Relaxed structures: NaFeO2

Films of NaFeO2 with (11-20) faces were cut to different thicknesses. Each has the bulk's composition, and bare surfaces. The in-plane lattice was held at the bulk's, and all atoms relaxed.

NaFeO2 (R-3m), spin-polarized, not the ground state, relaxed in PBE:
{"group": "R-3m", "cell": {"a": 3.056, "c": 16.284}, "sites": [["Fe", "3b", 0, 0, 0.5], ["Na", "3a", 0, 0, 0], ["O", "6c", 0, 0, 0.2344]]}

The (11-20) surface of NaFeO2 (R-3m), 4.6 Å film, spin-polarized, not the ground state, relaxed in PBE:
12
Lattice="5.7074 0 0 -1.6359 5.0333 0 0 0 16.0556" pbc="T T F"
Na -0.818 2.517 6.375
O 1.517 1.258 6.641
O 2.555 3.776 6.641
Fe 2.854 0 6.857
Na 0 0 8.028
O 3.855 1.267 8.028
Fe 2.036 2.517 8.028
O 0.217 3.766 8.028
Fe 2.854 0 9.199
O 1.517 1.258 9.415
O 2.555 3.776 9.415
Na -0.818 2.517 9.68

The (11-20) surface of NaFeO2 (R-3m), 6.1 Å film, spin-polarized, not the ground state, relaxed in PBE:
16
Lattice="5.7074 0 0 -1.6359 5.0333 0 0 0 17.5834" pbc="T T F"
Na -0.818 2.517 5.764
O 1.272 0.899 6.812
O 2.799 4.134 6.812
Fe 2.854 0 7.024
Fe 2.036 2.517 7.102
O 3.635 1.625 7.298
O 0.437 3.408 7.298
Na 0 0 8.427
Na -0.818 2.517 9.157
O 1.255 0.891 10.285
O 2.817 4.142 10.285
Fe 2.854 0 10.482
Fe 2.036 2.517 10.559
O 3.617 1.617 10.771
O 0.454 3.416 10.771
Na 0 0 11.819

The (11-20) surface of NaFeO2 (R-3m), 7.6 Å film, spin-polarized, not the ground state, relaxed in PBE:
20
Lattice="5.7074 0 0 -1.6359 5.0333 0 0 0 19.1113" pbc="T T F"
Na -0.818 2.517 6.237
O 1.481 1.091 6.582
O 2.591 3.943 6.582
Fe 2.854 0 6.962
O 3.771 1.35 7.89
O 0.3 3.683 7.89
Na 0 0 7.982
Fe 2.036 2.517 7.962
Fe 2.854 0 9.556
O 1.362 1.288 9.556
Na -0.818 2.517 9.556
O 2.71 3.745 9.556
Na 0 0 11.13
Fe 2.036 2.517 11.149
O 3.771 1.35 11.221
O 0.3 3.683 11.221
Fe 2.854 0 12.149
O 1.481 1.091 12.53
O 2.591 3.943 12.53
Na -0.818 2.517 12.874

The (11-20) surface of NaFeO2 (R-3m), 9.2 Å film, spin-polarized, not the ground state, relaxed in PBE:
24
Lattice="5.7074 0 0 -1.6359 5.0333 0 0 0 20.6391" pbc="T T F"
Na -0.818 2.517 6.132
O 1.467 1.07 6.588
O 2.605 3.963 6.588
Fe 2.854 0 7.017
O 3.775 1.42 7.779
Fe 2.036 2.517 7.848
O 0.297 3.614 7.779
Na 0 0 7.963
O 1.314 1.265 9.522
Na -0.818 2.517 9.497
O 2.758 3.768 9.522
Fe 2.854 0 9.689
Fe 2.036 2.517 10.95
Na 0 0 11.142
O 3.576 1.251 11.117
O 0.496 3.782 11.117
Na -0.818 2.517 12.677
Fe 2.854 0 12.791
O 1.115 1.097 12.86
O 2.957 3.936 12.86
Fe 2.036 2.517 13.622
O 3.423 1.446 14.051
O 0.649 3.587 14.051
Na 0 0 14.507
